Relaxed structures: GaAlB2As4

In GaAlB2As4, every As atom was replaced by N, P or Sb. Each began in the structure of GaAlB2As4, and the atoms and the lattice relaxed within its symmetry.

GaAlB2P4 (Amm2), held on the lattice of GaAlB2As4, relaxed in PBEsol (Quantum ESPRESSO):
{"group": "Amm2", "cell": {"a": 3.649, "b": 7.292, "c": 10.784}, "sites": [["Al", "2b", 0.5, 0, 0.0005], ["B", "4d", 0, 0.25, 0.25], ["Ga", "2b", 0.5, 0, 0.4996], ["P", "2a", 0, 0, 0.1454], ["P", "2a", 0, 0, 0.6443], ["P", "4e", 0.5, 0.2491, 0.8551]]}
